Crystal record: KInMo2O8 (P-3m1)

KInMo2O8 was built from RbInMo2O8 (P-3m1) by replacing Rb by K.

We optimised the atoms and lattice with plane-wave HSE06 in VASP, keeping the symmetry. We then ran r2SCAN-L (VASP) on the result. For comparison we relaxed it with r2SCAN (VASP) and the machine-learned potential PET-MAD-S 1.6.

Computing times, on virtual CPUs of a shared Intel Xeon server
Method | k-points | One run
HSE06 (VASP) | 3×3×2 | 7.2 min on 16 CPUs
r2SCAN (VASP) | 5×5×4 | 5.3 min on 2 CPUs
r2SCAN-L (VASP) | 5×5×4 | 5.7 min on 1 CPU
MS2 (VASP) | 5×5×4 | 8.6 min on 1 CPU
RS-DDH (VASP) | 3×3×2 | 4.1 min on 12 CPUs
HSE06+BSE (VASP) | 4×4×3 | 13 min on 16 CPUs
PET-MAD-S 1.6 | n/a | under 1 s on 1 CPU
One run is the wall time to compute the 12-atom cell from scratch, at fixed geometry with those k-points, plus any analysis of its bands, orbitals and charges, which differs between methods. One run of RS-DDH (VASP) leaves out the run for its permittivity. Semilocal runs correct the energies, forces and stresses of HSE06 (VASP) for a coarse k-mesh, and a single run's time leaves them out. The time of a method with +BSE in its name includes its semilocal bands and screening, but not the run whose gap it borrows.

r2SCAN-L is an orbital-free form of r2SCAN, which takes the density's Laplacian in place of the kinetic energy density. r2SCAN-L typically makes a semiconductor's gap 0.8 eV too narrow. The HSE06 k-mesh is coarse, which can put its gap about 0.05 eV off.

data_KInMo2O8
_symmetry_space_group_name_H-M 'P-3m1'
_symmetry_Int_Tables_number 164
_cell_length_a 5.845
_cell_length_b 5.845
_cell_length_c 7.386
_cell_angle_alpha 90
_cell_angle_beta 90
_cell_angle_gamma 120
loop_
_atom_site_label
_atom_site_fract_x
_atom_site_fract_y
_atom_site_fract_z
O1 0.3333 0.6667 0.0179
O2 0.1672 0.3344 0.3236
K1 0 0 0
Mo1 0.3333 0.6667 0.249
In1 0 0 0.5

Band gap (eV): HSE06 gives 5.80, r2SCAN gives 4.56, r2SCAN-L gives 4.35
Formation energy (eV/atom): HSE06 gives −2.018, r2SCAN gives −2.171
Volume per atom (Å³): HSE06 gives 18.21, r2SCAN gives 17.75, PET-MAD-S 1.6 gives 17.79
Bulk modulus (GPa): PET-MAD-S 1.6 gives 38
Harmonic-mean electron mass (m_e): r2SCAN gives 2.744

The hybrid RS-DDH in the program VASP disagrees on the band gap, giving 7.25 eV. Excitons were added by the Bethe-Salpeter equation (HSE06+BSE, in VASP), on PBEsol bands moved rigidly to the gap of HSE06. In tests, such excitons' binding energies lay up to 35% above those of published calculations. The ions are held still. In a polar crystal their screening weakens the real binding, at times severalfold if it is well under 1 eV. The equation's k-mesh and limited bands can put its refractive index 5% off, or 10% near the absorption edge. HSE06's gap is often 1 to 3 eV too narrow in a wide-gap crystal, and about 1 eV in a thin film, which puts the excitons too low by as much, and an index up to 15% too high. In HSE06+BSE, the lowest direct exciton's binding energy is 2.41 eV, the lowest bright exciton's energy is 4.02 eV and the mean refractive index at 589 nm is 1.83. The binding energy counts from the smallest direct gap, and that exciton is dark or weak.

At 0 K, PET-MAD-S 1.6 finds no imaginary vibration in a supercell of 48 atoms.